Relaxed structures: HfTaAlC

A uniaxial stress strained HfTaAlC along [0001]. Positive strain is tensile. The atoms and the rest of the lattice relaxed, so that the only stress is the imposed one.

HfTaAlC (P-3m1), -2.4% uniaxial strain along [0001], relaxed in PBE (VASP):
{"group": "P-3m1", "cell": {"a": 3.205, "c": 13.806}, "sites": [["Al", "2d", "1/3", "2/3", 0.2569], ["C", "1a", 0, 0, 0], ["C", "1b", 0, 0, 0.5], ["Hf", "2d", "1/3", "2/3", 0.9085], ["Ta", "2d", "1/3", "2/3", 0.5861]]}

HfTaAlC (P-3m1), -1.2% uniaxial strain along [0001], relaxed in PBE (VASP):
{"group": "P-3m1", "cell": {"a": 3.195, "c": 13.976}, "sites": [["Al", "2d", "1/3", "2/3", 0.257], ["C", "1a", 0, 0, 0], ["C", "1b", 0, 0, 0.5], ["Hf", "2d", "1/3", "2/3", 0.9091], ["Ta", "2d", "1/3", "2/3", 0.5858]]}

HfTaAlC (P-3m1), +1.2% uniaxial strain along [0001], relaxed in PBE (VASP):
{"group": "P-3m1", "cell": {"a": 3.177, "c": 14.316}, "sites": [["Al", "2d", "1/3", "2/3", 0.2575], ["C", "1a", 0, 0, 0], ["C", "1b", 0, 0, 0.5], ["Hf", "2d", "1/3", "2/3", 0.9102], ["Ta", "2d", "1/3", "2/3", 0.5852]]}

HfTaAlC (P-3m1), +2.4% uniaxial strain along [0001], relaxed in PBE (VASP):
{"group": "P-3m1", "cell": {"a": 3.168, "c": 14.485}, "sites": [["Al", "2d", "1/3", "2/3", 0.2577], ["C", "1a", 0, 0, 0], ["C", "1b", 0, 0, 0.5], ["Hf", "2d", "1/3", "2/3", 0.9106], ["Ta", "2d", "1/3", "2/3", 0.5849]]}

HfTaAlC (P-3m1), +2.4% uniaxial strain along [0001], other dimensions held, relaxed in PBE (VASP):
{"group": "P-3m1", "cell": {"a": 3.186, "c": 14.485}, "sites": [["Al", "2d", "1/3", "2/3", 0.2579], ["C", "1a", 0, 0, 0], ["C", "1b", 0, 0, 0.5], ["Hf", "2d", "1/3", "2/3", 0.9109], ["Ta", "2d", "1/3", "2/3", 0.5846]]}
